ScNi2Pt2Au (Imm2)

This crystal was built from ScNi4Au (F-43m) by replacing 50% of the Ni by Pt in an ordered pattern.

The geometry is from r2SCAN (our DFT code, 500 eV cutoff) under symmetry constraints. Values from the hybrid HSE06 (our DFT code), PBEsol (our DFT code) and the machine-learned potential MACE-MPA-0 follow a separate relaxation.

Computing times, on virtual CPUs of a shared AMD EPYC server
Method | k-points | One run
r2SCAN (our DFT code) | 10×10×10 | 2.7 min on 1 CPU
PBEsol (our DFT code) | 10×10×10 | 1.7 min on 1 CPU
SCAN+rVV10 (VASP) | 10×10×10 | not given
r2SCAN+rVV10 (our DFT code) | 10×10×10 | 85 s on 1 CPU
HSE06 (our DFT code) | 8×8×8 | 2 min on 8 CPUs
MACE-MPA-0 | n/a | under 1 s on 1 CPU
One run is the wall time to compute the 6-atom cell from scratch, at fixed geometry with those k-points, plus any analysis of its bands, orbitals and charges, which differs between methods.

The properties listed below are for a state with no moment on Ni. HSE06 tends to make a metal's bands too wide and its moments too large, so a GGA is often nearer to measurement. The density of states is a broadened average over interpolated bands, and can be 20% or more from the value at the Fermi level itself.

data_ScNi2Pt2Au
_symmetry_space_group_name_H-M 'Imm2'
_symmetry_Int_Tables_number 44
_cell_length_a 4.864
_cell_length_b 5.292
_cell_length_c 6.966
_cell_angle_alpha 90
_cell_angle_beta 90
_cell_angle_gamma 90
loop_
_atom_site_label
_atom_site_fract_x
_atom_site_fract_y
_atom_site_fract_z
Sc1 0 0 0.0002
Pt1 0 0.2505 0.626
Ni1 0.2495 0 0.3777
Au1 0 0.5 0.2423

At 0 K, PBEsol finds no imaginary vibration at the zone centre.

Property | r2SCAN | HSE06 | PBEsol | MACE-MPA-0
Formation energy (eV/atom) | −0.579 | −0.585 | −0.555 | −0.547
Volume per atom (Å³) | 14.94 | 14.92 | 14.69 | 15.35
Bulk modulus (GPa) | 192 | n/a | 200 | 163
Density of states within 0.4 eV of E_F (states/eV per atom) | 0.76 | 0.47 | 0.85 | n/a
Shear modulus (GPa) | 79 | n/a | 85 | 66
Debye temperature from elasticity (K) | 323 | n/a | 333 | 298

It has no band gap in r2SCAN, and the states at the Fermi level are mainly Ni d and Pt d. It has none in HSE06 either.